Relaxed structures: MgAl2

One point defect at a time was put into MgAl2: Al vacancy (site 2 of 3); Al vacancy (site 3 of 3); B interstitial. The perfect cell has 36 atoms. Its lattice was held, and the atoms relaxed.

A neutral Al vacancy (site 2 of 3) in MgAl2 (Cmmm), 36-atom cell, relaxed in r2SCAN (VASP):
{"group": "Immm", "cell": {"a": 8.252, "b": 12.438, "c": 12.456}, "sites": [["Al", "2c", 0, 0, 0.5], ["Al", "4e", 0.2485, 0.5, 0.5], ["Al", "4g", 0, 0.1679, 0], ["Al", "4h", 0, 0.334, 0.5], ["Al", "8m", 0.2418, 0, 0.3365], ["Al", "8n", 0.2401, 0.1676, 0.5], ["Al", "16o", 0.2494, 0.1671, 0.163], ["Mg", "4i", 0, 0, 0.1622], ["Mg", "4j", 0, 0.5, 0.3344], ["Mg", "8l", 0, 0.1705, 0.3312], ["Mg", "8l", 0, 0.3434, 0.1535]]}

A neutral Al vacancy (site 2 of 3) in MgAl2 (Cmmm), 36-atom cell, relaxed in PBE (GPAW):
{"group": "Immm", "cell": {"a": 8.337, "b": 12.569, "c": 12.577}, "sites": [["Al", "2d", 0, 0.5, 0], ["Al", "4e", 0.2486, 0, 0], ["Al", "4g", 0, 0.1662, 0], ["Al", "4h", 0, 0.3324, 0.5], ["Al", "8m", 0.2425, 0.5, 0.1631], ["Al", "8n", 0.2405, 0.3328, 0], ["Al", "16o", 0.2492, 0.3327, 0.3367], ["Mg", "4i", 0, 0, 0.1658], ["Mg", "4j", 0, 0.5, 0.3373], ["Mg", "8l", 0, 0.1561, 0.3472], ["Mg", "8l", 0, 0.3293, 0.1691]]}

A neutral Al vacancy (site 3 of 3) in MgAl2 (Cmmm), 36-atom cell, relaxed in r2SCAN (VASP):
{"group": "Immm", "cell": {"a": 8.252, "b": 12.438, "c": 12.456}, "sites": [["Al", "2d", 0, 0.5, 0], ["Al", "4e", 0.2467, 0.5, 0.5], ["Al", "4g", 0, 0.1665, 0], ["Al", "4h", 0, 0.3413, 0.5], ["Al", "4i", 0, 0, 0.1609], ["Al", "4j", 0, 0.5, 0.3275], ["Al", "8l", 0, 0.1781, 0.3414], ["Al", "8l", 0, 0.3356, 0.1639], ["Al", "8n", 0.2485, 0.323, 0], ["Mg", "8m", 0.227, 0, 0.351], ["Mg", "16o", 0.2462, 0.1619, 0.1682]]}

A neutral Al vacancy (site 3 of 3) in MgAl2 (Cmmm), 36-atom cell, relaxed in PBE (GPAW):
{"group": "Immm", "cell": {"a": 8.337, "b": 12.569, "c": 12.577}, "sites": [["Al", "2a", 0, 0, 0], ["Al", "4f", 0.2458, 0, 0.5], ["Al", "4g", 0, 0.3336, 0], ["Al", "4h", 0, 0.158, 0.5], ["Al", "4i", 0, 0, 0.326], ["Al", "4j", 0, 0.5, 0.1601], ["Al", "8l", 0, 0.1635, 0.1641], ["Al", "8l", 0, 0.3209, 0.3421], ["Al", "8n", 0.2484, 0.1778, 0], ["Mg", "8m", 0.2229, 0.5, 0.3531], ["Mg", "16o", 0.2454, 0.3386, 0.169]]}

A neutral B interstitial in MgAl2 (Cmmm), 36-atom cell, relaxed in r2SCAN (VASP):
{"group": "Imm2", "cell": {"a": 8.252, "b": 12.438, "c": 12.456}, "sites": [["Al", "2a", 0, 0, 0.0898], ["Al", "2a", 0, 0, 0.4183], ["Al", "2a", 0, 0, 0.7451], ["Al", "2b", 0, 0.5, 0.2277], ["Al", "2b", 0, 0.5, 0.5776], ["Al", "2b", 0, 0.5, 0.9215], ["Al", "4c", 0.2452, 0, 0.5823], ["Al", "4d", 0, 0.1662, 0.5839], ["Al", "4d", 0, 0.1687, 0.2504], ["Al", "4d", 0, 0.1703, 0.9202], ["Al", "4d", 0, 0.3281, 0.4236], ["Al", "4d", 0, 0.3321, 0.0843], ["Al", "4d", 0, 0.333, 0.7442], ["Al", "8e", 0.2461, 0.1701, 0.087], ["B", "2b", 0, 0.5, 0.3983], ["Mg", "4c", 0.2278, 0, 0.9237], ["Mg", "4c", 0.2462, 0.5, 0.7465], ["Mg", "8e", 0.2476, 0.1662, 0.748], ["Mg", "8e", 0.2487, 0.3339, 0.9195]]}

A neutral B interstitial in MgAl2 (Cmmm), 36-atom cell, relaxed in PBE (GPAW):
{"group": "Imm2", "cell": {"a": 8.337, "b": 12.569, "c": 12.577}, "sites": [["Al", "2a", 0, 0, 0.2454], ["Al", "2a", 0, 0, 0.5897], ["Al", "2a", 0, 0, 0.918], ["Al", "2b", 0, 0.5, 0.0782], ["Al", "2b", 0, 0.5, 0.4217], ["Al", "2b", 0, 0.5, 0.7283], ["Al", "4c", 0.245, 0, 0.0825], ["Al", "4d", 0, 0.1662, 0.0839], ["Al", "4d", 0, 0.1685, 0.7503], ["Al", "4d", 0, 0.1703, 0.42], ["Al", "4d", 0, 0.3279, 0.9229], ["Al", "4d", 0, 0.3319, 0.5843], ["Al", "4d", 0, 0.333, 0.2444], ["Al", "8e", 0.2462, 0.1701, 0.5869], ["B", "2b", 0, 0.5, 0.8993], ["Mg", "4c", 0.2279, 0, 0.4232], ["Mg", "4c", 0.2462, 0.5, 0.2467], ["Mg", "8e", 0.2474, 0.1663, 0.248], ["Mg", "8e", 0.2487, 0.3339, 0.4194]]}
